Relaxed structures: Pb2ZrTiO6

Biaxial strain was applied to Pb2ZrTiO6 in the (001) plane. Positive strain is tensile. The atoms and the rest of the lattice relaxed, so that the only stress is the imposed one.

Pb2ZrTiO6 (I4mm), -2% biaxial strain in the (001) plane, relaxed in PBEsol (GPAW):
{"group": "I4mm", "cell": {"a": 5.548, "c": 8.655}, "sites": [["O", "2a", 0, 0, 0.0131], ["O", "2a", 0, 0, 0.4971], ["O", "8c", 0.2431, 0.2431, 0.2432], ["Pb", "4b", 0, 0.5, 0.0635], ["Ti", "2a", 0, 0, 0.2885], ["Zr", "2a", 0, 0, 0.7918]]}

Pb2ZrTiO6 (I4mm), -1% biaxial strain in the (001) plane, relaxed in PBEsol (GPAW):
{"group": "I4mm", "cell": {"a": 5.604, "c": 8.449}, "sites": [["O", "2a", 0, 0, 0.0154], ["O", "2a", 0, 0, 0.5], ["O", "8c", 0.243, 0.243, 0.245], ["Pb", "4b", 0, 0.5, 0.0611], ["Ti", "2a", 0, 0, 0.2851], ["Zr", "2a", 0, 0, 0.7875]]}

Pb2ZrTiO6 (I4mm), +1% biaxial strain in the (001) plane, relaxed in PBEsol (GPAW):
{"group": "I4mm", "cell": {"a": 5.717, "c": 8.208}, "sites": [["O", "2a", 0, 0, 0.0177], ["O", "2a", 0, 0, 0.5017], ["O", "8c", 0.2433, 0.2433, 0.2474], ["Pb", "4b", 0, 0.5, 0.0601], ["Ti", "2a", 0, 0, 0.2794], ["Zr", "2a", 0, 0, 0.7815]]}

Pb2ZrTiO6 (I4mm), +2% biaxial strain in the (001) plane, relaxed in PBEsol (GPAW):
{"group": "I4mm", "cell": {"a": 5.774, "c": 8.127}, "sites": [["O", "2a", 0, 0, 0.0017], ["O", "2a", 0, 0, 0.5183], ["O", "8c", 0.2436, 0.2436, 0.748], ["Pb", "4b", 0, 0.5, 0.0609], ["Ti", "2a", 0, 0, 0.7771], ["Zr", "2a", 0, 0, 0.2793]]}

Pb2ZrTiO6 (I4mm), +2% biaxial strain in the (001) plane, other dimensions held, relaxed in PBEsol (GPAW):
{"group": "I4mm", "cell": {"a": 5.774, "c": 8.31}, "sites": [["O", "2a", 0, 0, 0.0148], ["O", "2a", 0, 0, 0.4979], ["O", "8c", 0.2437, 0.2437, 0.246], ["Pb", "4b", 0, 0.5, 0.0655], ["Ti", "2a", 0, 0, 0.28], ["Zr", "2a", 0, 0, 0.7827]]}
